Relaxed structures: Au3AgIn

Films of Au3AgIn with (11-20) faces were cut to different thicknesses. Each has the bulk's composition, and bare surfaces. The in-plane lattice was held at the bulk's, and all atoms relaxed.

The (11-20) surface of Au3AgIn (P3m1), 4.6 Å film, relaxed in PBE (Quantum ESPRESSO):
10
Lattice="5.7308 0 0 0 7.9604 0 0 0 15.2995" pbc="T T F"
Au 4.937 6.694 6.256
In 2.096 6.488 6.445
Au 5.364 1.469 6.496
Au 0.985 3.907 6.658
Ag 3.81 3.996 6.696
Ag 3.81 0.016 8.604
Au 0.985 7.887 8.642
Au 5.364 5.449 8.804
In 2.096 2.508 8.854
Au 4.937 2.714 9.044
